Relaxed structures: GeS2

In GeS2, every S atom was replaced by Se or Te. Each began in the structure of GeS2, and the atoms and the lattice relaxed within its symmetry.

GeS2 (I-42d), relaxed in GAM (VASP):
{"group": "I-42d", "cell": {"a": 5.751, "c": 9.194}, "sites": [["Ge", "4a", 0, 0, 0], ["S", "8d", 0.2191, 0.75, 0.125]]}

GeS2 (I-42d), relaxed in optB88-vdW (VASP):
{"group": "I-42d", "cell": {"a": 5.51, "c": 9.341}, "sites": [["Ge", "4a", 0, 0, 0], ["S", "8d", 0.2448, 0.75, 0.125]]}

GeSe2 (I-42d), relaxed in PBEsol (Quantum ESPRESSO):
{"group": "I-42d", "cell": {"a": 5.755, "c": 9.639}, "sites": [["Ge", "4a", 0, 0, 0], ["Se", "8d", 0.247, 0.75, 0.625]]}

GeSe2 (I-42d), relaxed in GAM (VASP):
{"group": "I-42d", "cell": {"a": 6.111, "c": 9.826}, "sites": [["Ge", "4a", 0, 0, 0], ["Se", "8d", 0.2284, 0.75, 0.125]]}

GeSe2 (I-42d), relaxed in optB88-vdW (VASP):
{"group": "I-42d", "cell": {"a": 5.75, "c": 9.984}, "sites": [["Ge", "4a", 0, 0, 0], ["Se", "8d", 0.2431, 0.75, 0.625]]}

GeTe2 (I-42d), relaxed in optB88-vdW (VASP):
{"group": "I-42d", "cell": {"a": 6.003, "c": 11.287}, "sites": [["Ge", "4a", 0, 0, 0], ["Te", "8d", 0.2234, 0.75, 0.625]]}

GeSe2 (I-42d), held on the lattice of GeS2, relaxed in GAM (VASP):
{"group": "I-42d", "cell": {"a": 5.751, "c": 9.194}, "sites": [["Ge", "4a", 0, 0, 0], ["Se", "8d", 0.2427, 0.75, 0.625]]}

GeSe2 (I-42d), held on the lattice of GeS2, relaxed in optB88-vdW (VASP):
{"group": "I-42d", "cell": {"a": 5.511, "c": 9.339}, "sites": [["Ge", "4a", 0, 0, 0], ["Se", "8d", 0.2204, 0.75, 0.625]]}

GeSe2 (I-42d), held on the lattice of GeS2, relaxed in r2SCAN (VASP):
{"group": "I-42d", "cell": {"a": 5.66, "c": 9.03}, "sites": [["Ge", "4a", 0, 0, 0], ["Se", "8d", 0.2375, 0.75, 0.625]]}
